Relaxed structures: CrSiTe3

One point defect at a time was put into CrSiTe3: Si-on-Te antisite; Cr interstitial. The perfect cell has 30 atoms. Its lattice was held, and the atoms relaxed.

CrSiTe3 (R-3), spin-polarized, relaxed in rVV10:
{"group": "R-3", "cell": {"a": 6.897, "c": 20.693}, "sites": [["Cr", "6c", 0, 0, 0.3342], ["Si", "6c", 0, 0, 0.0555], ["Te", "18f", 0.0027, 0.3634, 0.9162]]}

A neutral Si-on-Te antisite in CrSiTe3 (R-3), 30-atom cell, spin-polarized, relaxed in rVV10:
30
Lattice="-3.4486 -5.9731 0 3.4486 -5.9731 0 0 0 20.6932" pbc="T T T"
Si 0.003 -0.012 1.117
Te 0.953 -5.97 1.705
Te -2.186 -3.828 1.707
Te 1.239 -2.181 1.708
Te -0.96 -9.915 5.221
Te 2.199 -7.737 5.212
Te -1.271 -6.092 5.212
Si -0.014 -3.934 5.801
Cr -0.008 -7.911 6.943
Cr -0.011 -11.898 6.966
Si -0.021 -3.932 8.1
Te 0.926 -9.897 8.69
Te -2.197 -7.757 8.684
Te 1.238 -6.078 8.711
Te -1.215 -5.803 12.009
Te -0.924 -2.023 12.008
Si -0.041 -8.086 12.427
Si 2.227 -4.156 12.707
Cr -3.41 -6.02 13.714
Cr -0.009 -3.998 13.746
Si 0.006 -8.002 14.756
Te 1.266 -5.849 15.421
Te -2.236 -4.189 15.469
Te 0.982 -2.036 15.469
Te -1.234 -9.79 18.922
Te 2.19 -8.141 18.918
Te -0.948 -6 18.918
Si 0.003 -0.013 19.511
Cr 0.003 -3.994 20.643
Cr 0.002 -7.977 20.676

A neutral Cr interstitial in CrSiTe3 (R-3), 30-atom cell, spin-polarized, relaxed in rVV10:
{"group": "P-3", "cell": {"a": 6.897, "c": 20.693}, "sites": [["Cr", "1a", 0, 0, 0], ["Cr", "2c", 0, 0, 0.1708], ["Cr", "2d", "1/3", "2/3", 0.1738], ["Cr", "2d", "1/3", "2/3", 0.4991], ["Si", "2c", 0, 0, 0.4445], ["Si", "2d", "1/3", "2/3", 0.7776], ["Si", "2d", "1/3", "2/3", 0.8898], ["Te", "6g", 0.0025, 0.6396, 0.5837], ["Te", "6g", 0.0226, 0.6946, 0.2541], ["Te", "6g", 0.034, 0.3377, 0.085]]}
